Relaxed structures: Al2TaC2

Hydrostatic pressure was applied to Al2TaC2. The atoms and the lattice relaxed at each pressure.

Al2TaC2 (Immm), relaxed in PBEsol (our DFT code):
{"group": "Immm", "cell": {"a": 3.074, "b": 4.052, "c": 9.442}, "sites": [["Al", "4i", 0, 0, 0.3134], ["C", "4j", 0, 0.5, 0.3369], ["Ta", "2a", 0, 0, 0]]}

Al2TaC2 (Immm), relaxed in r2SCAN+SOC (our DFT code):
{"group": "Immm", "cell": {"a": 3.092, "b": 4.017, "c": 9.54}, "sites": [["Al", "4j", 0, 0.5, 0.3112], ["C", "4i", 0, 0, 0.3385], ["Ta", "2d", 0, 0.5, 0]]}

Al2TaC2 (Immm), relaxed in r2SCAN-L (VASP):
{"group": "Immm", "cell": {"a": 3.094, "b": 4.004, "c": 9.555}, "sites": [["Al", "4j", 0, 0.5, 0.3112], ["C", "4i", 0, 0, 0.3377], ["Ta", "2d", 0, 0.5, 0]]}

Al2TaC2 (Immm), relaxed in HSE06 (our DFT code):
{"group": "Immm", "cell": {"a": 3.094, "b": 4.01, "c": 9.527}, "sites": [["Al", "4j", 0, 0.5, 0.3107], ["C", "4i", 0, 0, 0.3396], ["Ta", "2d", 0, 0.5, 0]]}

Al2TaC2 (Immm), relaxed in HISS (our DFT code):
{"group": "Immm", "cell": {"a": 3.09, "b": 3.971, "c": 9.534}, "sites": [["Al", "4j", 0, 0.5, 0.3091], ["C", "4i", 0, 0, 0.3405], ["Ta", "2d", 0, 0.5, 0]]}

Al2TaC2 (Immm), at 1.5 GPa, relaxed in r2SCAN (our DFT code):
{"group": "Immm", "cell": {"a": 3.085, "b": 4.01, "c": 9.507}, "sites": [["Al", "4j", 0, 0.5, 0.3118], ["C", "4i", 0, 0, 0.3381], ["Ta", "2d", 0, 0.5, 0]]}

Al2TaC2 (Immm), at 1.5 GPa, relaxed in PBEsol (our DFT code):
{"group": "Immm", "cell": {"a": 3.066, "b": 4.044, "c": 9.408}, "sites": [["Al", "4j", 0, 0.5, 0.3141], ["C", "4i", 0, 0, 0.3366], ["Ta", "2d", 0, 0.5, 0]]}

Al2TaC2 (Immm), at 1.5 GPa, relaxed in r2SCAN+SOC (our DFT code):
{"group": "Immm", "cell": {"a": 3.084, "b": 4.009, "c": 9.508}, "sites": [["Al", "4j", 0, 0.5, 0.3118], ["C", "4i", 0, 0, 0.3382], ["Ta", "2d", 0, 0.5, 0]]}

Al2TaC2 (Immm), at 1.5 GPa, relaxed in r2SCAN-L (VASP):
{"group": "Immm", "cell": {"a": 3.086, "b": 3.996, "c": 9.523}, "sites": [["Al", "4j", 0, 0.5, 0.3117], ["C", "4i", 0, 0, 0.3374], ["Ta", "2d", 0, 0.5, 0]]}

Al2TaC2 (Immm), at 1.5 GPa, relaxed in HSE06 (our DFT code):
{"group": "Immm", "cell": {"a": 3.087, "b": 4.0, "c": 9.499}, "sites": [["Al", "4j", 0, 0.5, 0.3111], ["C", "4i", 0, 0, 0.3394], ["Ta", "2d", 0, 0.5, 0]]}

Al2TaC2 (Immm), at 1.5 GPa, relaxed in HISS (our DFT code):
{"group": "Immm", "cell": {"a": 3.083, "b": 3.962, "c": 9.507}, "sites": [["Al", "4j", 0, 0.5, 0.3095], ["C", "4i", 0, 0, 0.3403], ["Ta", "2d", 0, 0.5, 0]]}

Al2TaC2 (Immm), at 3 GPa, relaxed in r2SCAN (our DFT code):
{"group": "Immm", "cell": {"a": 3.078, "b": 4.002, "c": 9.476}, "sites": [["Al", "4j", 0, 0.5, 0.3123], ["C", "4i", 0, 0, 0.3379], ["Ta", "2d", 0, 0.5, 0]]}

Al2TaC2 (Immm), at 3 GPa, relaxed in PBEsol (our DFT code):
{"group": "Immm", "cell": {"a": 3.059, "b": 4.036, "c": 9.375}, "sites": [["Al", "4j", 0, 0.5, 0.3147], ["C", "4i", 0, 0, 0.3363], ["Ta", "2d", 0, 0.5, 0]]}

Al2TaC2 (Immm), at 3 GPa, relaxed in r2SCAN+SOC (our DFT code):
{"group": "Immm", "cell": {"a": 3.077, "b": 4.002, "c": 9.477}, "sites": [["Al", "4j", 0, 0.5, 0.3123], ["C", "4i", 0, 0, 0.338], ["Ta", "2d", 0, 0.5, 0]]}

Al2TaC2 (Immm), at 3 GPa, relaxed in r2SCAN-L (VASP):
{"group": "Immm", "cell": {"a": 3.079, "b": 3.989, "c": 9.489}, "sites": [["Al", "4j", 0, 0.5, 0.3123], ["C", "4i", 0, 0, 0.3371], ["Ta", "2d", 0, 0.5, 0]]}

Al2TaC2 (Immm), at 3 GPa, relaxed in HSE06 (our DFT code):
{"group": "Immm", "cell": {"a": 3.08, "b": 3.992, "c": 9.47}, "sites": [["Al", "4j", 0, 0.5, 0.3116], ["C", "4i", 0, 0, 0.3392], ["Ta", "2d", 0, 0.5, 0]]}

Al2TaC2 (Immm), at 3 GPa, relaxed in HISS (our DFT code):
{"group": "Immm", "cell": {"a": 3.077, "b": 3.954, "c": 9.481}, "sites": [["Al", "4j", 0, 0.5, 0.3099], ["C", "4i", 0, 0, 0.3401], ["Ta", "2d", 0, 0.5, 0]]}

Al2TaC2 (Immm), at 4.5 GPa, relaxed in r2SCAN (our DFT code):
{"group": "Immm", "cell": {"a": 3.071, "b": 3.995, "c": 9.446}, "sites": [["Al", "4j", 0, 0.5, 0.3128], ["C", "4i", 0, 0, 0.3376], ["Ta", "2d", 0, 0.5, 0]]}

Al2TaC2 (Immm), at 4.5 GPa, relaxed in PBEsol (our DFT code):
{"group": "Immm", "cell": {"a": 3.053, "b": 4.028, "c": 9.344}, "sites": [["Al", "4j", 0, 0.5, 0.3153], ["C", "4i", 0, 0, 0.336], ["Ta", "2d", 0, 0.5, 0]]}

Al2TaC2 (Immm), at 4.5 GPa, relaxed in r2SCAN+SOC (our DFT code):
{"group": "Immm", "cell": {"a": 3.07, "b": 3.994, "c": 9.446}, "sites": [["Al", "4j", 0, 0.5, 0.3128], ["C", "4i", 0, 0, 0.3377], ["Ta", "2d", 0, 0.5, 0]]}

Al2TaC2 (Immm), at 4.5 GPa, relaxed in r2SCAN-L (VASP):
{"group": "Immm", "cell": {"a": 3.072, "b": 3.984, "c": 9.453}, "sites": [["Al", "4j", 0, 0.5, 0.313], ["C", "4i", 0, 0, 0.3368], ["Ta", "2d", 0, 0.5, 0]]}

Al2TaC2 (Immm), at 4.5 GPa, relaxed in HSE06 (our DFT code):
{"group": "Immm", "cell": {"a": 3.073, "b": 3.983, "c": 9.443}, "sites": [["Al", "4j", 0, 0.5, 0.312], ["C", "4i", 0, 0, 0.3389], ["Ta", "2d", 0, 0.5, 0]]}

Al2TaC2 (Immm), at 4.5 GPa, relaxed in HISS (our DFT code):
{"group": "Immm", "cell": {"a": 3.07, "b": 3.946, "c": 9.455}, "sites": [["Al", "4j", 0, 0.5, 0.3103], ["C", "4i", 0, 0, 0.3399], ["Ta", "2d", 0, 0.5, 0]]}
